Relaxed structures: TiRu3O8

In TiRu3O8, a fraction x of the Ru atoms was replaced by Ge. Every composition used one cell of 12 atoms with 3 of these sites, and the atoms and the lattice relaxed.

TiRu3O8 (Immm), relaxed in PBE (VASP):
{"group": "Immm", "cell": {"a": 5.909, "b": 6.604, "c": 6.604}, "sites": [["O", "4g", 0, 0.1861, 0], ["O", "4h", 0, 0.2877, 0.5], ["O", "8m", 0.2408, 0.5, 0.2004], ["Ru", "2c", 0, 0, 0.5], ["Ru", "4e", 0.2379, 0.5, 0.5], ["Ti", "2d", 0, 0.5, 0]]}

TiRu3O8 (Immm), relaxed in PBEsol (SIESTA):
{"group": "Immm", "cell": {"a": 5.884, "b": 6.522, "c": 6.526}, "sites": [["O", "4g", 0, 0.1879, 0], ["O", "4h", 0, 0.2896, 0.5], ["O", "8m", 0.2421, 0.5, 0.2004], ["Ru", "2c", 0, 0, 0.5], ["Ru", "4e", 0.2394, 0.5, 0.5], ["Ti", "2d", 0, 0.5, 0]]}

TiRu2GeO8 (Immm), spin-polarized, relaxed in PBEsol (SIESTA) (doubtful):
{"group": "Immm", "cell": {"a": 6.041, "b": 6.395, "c": 6.445}, "sites": [["Ge", "2d", 0, 0.5, 0], ["O", "4i", 0, 0, 0.2001], ["O", "4j", 0, 0.5, 0.3121], ["O", "8n", 0.2444, 0.3082, 0], ["Ru", "4e", 0.2433, 0, 0], ["Ti", "2c", 0, 0, 0.5]]}

TiRuGe2O8 (Imm2), spin-polarized, relaxed in PBEsol (SIESTA):
{"group": "Imm2", "cell": {"a": 6.349, "b": 6.36, "c": 6.022}, "sites": [["Ge", "2a", 0, 0, 0.5012], ["Ge", "2b", 0, 0.5, 0.7505], ["O", "4c", 0.1936, 0, 0.7416], ["O", "4c", 0.1942, 0, 0.2551], ["O", "4d", 0, 0.3061, 0.9971], ["O", "4d", 0, 0.3066, 0.5042], ["Ru", "2a", 0, 0, 0.9959], ["Ti", "2b", 0, 0.5, 0.2563]]}

TiGe3O8 (Immm), relaxed in PBE (VASP):
{"group": "Immm", "cell": {"a": 5.868, "b": 6.384, "c": 6.418}, "sites": [["Ge", "2d", 0, 0.5, 0], ["Ge", "4e", 0.2474, 0, 0], ["O", "4i", 0, 0, 0.1917], ["O", "4j", 0, 0.5, 0.3082], ["O", "8n", 0.2445, 0.3043, 0], ["Ti", "2c", 0, 0, 0.5]]}

TiGe3O8 (Immm), relaxed in PBEsol (SIESTA):
{"group": "Immm", "cell": {"a": 5.887, "b": 6.335, "c": 6.372}, "sites": [["Ge", "2d", 0, 0.5, 0], ["Ge", "4e", 0.2469, 0, 0], ["O", "4i", 0, 0, 0.1931], ["O", "4j", 0, 0.5, 0.3075], ["O", "8n", 0.2462, 0.3049, 0], ["Ti", "2c", 0, 0, 0.5]]}
